Relaxed structures: SiS2

In SiS2, every S atom was replaced by Se or Te. Each began in the structure of SiS2, and the atoms and the lattice relaxed within its symmetry.

SiTe2 (I-42d), relaxed in OFR2 (VASP):
{"group": "I-42d", "cell": {"a": 6.332, "c": 9.867}, "sites": [["Si", "4a", 0, 0, 0], ["Te", "8d", 0.2411, 0.75, 0.125]]}

SiSe2 (I-42d), held on the lattice of SiS2, relaxed in r2SCAN (VASP):
{"group": "I-42d", "cell": {"a": 5.544, "c": 8.694}, "sites": [["Se", "8d", 0.2464, 0.75, 0.625], ["Si", "4a", 0, 0, 0]]}

SiSe2 (I-42d), held on the lattice of SiS2, relaxed in OFR2 (VASP):
{"group": "I-42d", "cell": {"a": 5.472, "c": 8.672}, "sites": [["Se", "8d", 0.2386, 0.75, 0.625], ["Si", "4a", 0, 0, 0]]}
